Ti3Ni3PtP4 (Cm)

This crystal was built from Ti3Pt4Bi4 (I-42m) by replacing 75% of the Pt by Ni in an ordered pattern, then replacing Bi by P.

How was it computed?
The geometry is from r2SCAN (VASP, 450 eV cutoff) under symmetry constraints. Single-point runs followed with G0W0@r2SCAN (VASP). Values from PBEsol (VASP) follow a separate relaxation.

Computing times, on virtual CPUs of a shared Intel Xeon server
Method | k-points | One run
r2SCAN (VASP) | 5×5×5 | 4.1 min on 8 CPUs
PBEsol (VASP) | 5×5×5 | 3 min on 2 CPUs
mBJ (VASP) | 5×5×5 | 16 min on 2 CPUs
HSE06 (VASP) | 3×3×3 | 12 min on 16 CPUs
G0W0@r2SCAN (VASP) | 2×2×2 | 5.3 min on 12 CPUs
evGW0@r2SCAN (VASP) | 2×2×2 | 8.3 min on 16 CPUs
One run is the wall time to compute the 11-atom cell from scratch, at fixed geometry with those k-points, plus any analysis of its bands, orbitals and charges, which differs between methods.

The G0W0@r2SCAN gap is rough, as its basis and k-mesh aren't fully converged. The properties listed below are for a state with no moment on Ni. Spin-orbit coupling is left out of the properties listed below, though the crystal holds Pt. The formation energy's elemental references include orthorhombic P.

What does the calculation predict?
Method | Band gap (eV) | Formation energy (eV/atom) | Volume per atom (Å³) | Harmonic-mean electron mass (m_e)
r2SCAN | 0.68 | −0.864 | 15.09 | 1.686
G0W0@r2SCAN | 0.86 | n/a | n/a | n/a
PBEsol | 0.61 | −0.820 | 14.83 | 1.943

In r2SCAN the gap is indirect; the valence edge is mainly Ti d and Ni d; the conduction edge is mainly Ni d and Ti d. The self-consistent evGW0@r2SCAN in the program VASP gives a band gap of 0.88 eV. The machine-learned potential SevenNet-0 has no result, as it relaxes the crystal to another structure.

Where are the atoms?
The crystal is monoclinic (Cm). Its primitive cell in POSCAR format:
Ti3Ni3PtP4
1.0
-2.7742 -5.4795 -2.7742
2.7281 -5.4319 2.7281
-2.742 5.4557 2.7882
Ti Ni Pt P
3 3 1 4
Direct
0.9859 0.0009 0
0.2478 0.7421 0.4807
0.7672 0.2615 0.5193
0.8778 0.3721 0
0.6233 0.6219 0.4982
0.1251 0.1237 0.5018
0.375 0.8755 0
0.9844 0.4887 0.4804
0.504 0.0083 0.5196
0.2514 0.2636 0
0.758 0.7415 0